Relaxed structures: Cr5Mn

In Cr5Mn, a fraction x of the Cr atoms was replaced by Ta. Every composition used one cell of 6 atoms with 5 of these sites, and the atoms and the lattice relaxed.

Cr5Mn (Cmmm), relaxed in r2SCAN (VASP):
{"group": "Cmmm", "cell": {"a": 3.97, "b": 11.929, "c": 2.81}, "sites": [["Cr", "2a", 0, 0, 0], ["Cr", "4i", 0, 0.3329, 0], ["Cr", "4j", 0, 0.1656, 0.5], ["Mn", "2c", 0, 0.5, 0.5]]}

Cr5Mn (Cmmm), relaxed in PBEsol (VASP):
{"group": "Cmmm", "cell": {"a": 3.958, "b": 11.897, "c": 2.8}, "sites": [["Cr", "2a", 0, 0, 0], ["Cr", "4i", 0, 0.3328, 0], ["Cr", "4j", 0, 0.1654, 0.5], ["Mn", "2c", 0, 0.5, 0.5]]}

Ta2Cr3Mn (Cmmm), relaxed in PBEsol (VASP):
{"group": "Cmmm", "cell": {"a": 4.225, "b": 12.553, "c": 2.99}, "sites": [["Cr", "2a", 0, 0, 0], ["Cr", "4i", 0, 0.3416, 0], ["Mn", "2c", 0, 0.5, 0.5], ["Ta", "4j", 0, 0.1634, 0.5]]}

Ta3Cr2Mn (Cmmm), relaxed in PBEsol (VASP):
{"group": "Cmmm", "cell": {"a": 4.315, "b": 12.951, "c": 3.047}, "sites": [["Cr", "4j", 0, 0.1663, 0.5], ["Mn", "2c", 0, 0.5, 0.5], ["Ta", "2a", 0, 0, 0], ["Ta", "4i", 0, 0.3342, 0]]}

Ta4CrMn (Amm2), relaxed in PBEsol (VASP):
{"group": "Amm2", "cell": {"a": 3.11, "b": 4.484, "c": 13.194}, "sites": [["Cr", "2b", 0.5, 0, 0.1658], ["Mn", "2b", 0.5, 0, 0.5008], ["Ta", "2a", 0, 0, 0.0082], ["Ta", "2a", 0, 0, 0.3345], ["Ta", "2a", 0, 0, 0.6574], ["Ta", "2b", 0.5, 0, 0.8332]]}

Ta5Mn (Cmmm), relaxed in PBEsol (VASP):
{"group": "Cmmm", "cell": {"a": 4.595, "b": 13.45, "c": 3.192}, "sites": [["Mn", "2c", 0, 0.5, 0.5], ["Ta", "2a", 0, 0, 0], ["Ta", "4i", 0, 0.3445, 0], ["Ta", "4j", 0, 0.1683, 0.5]]}
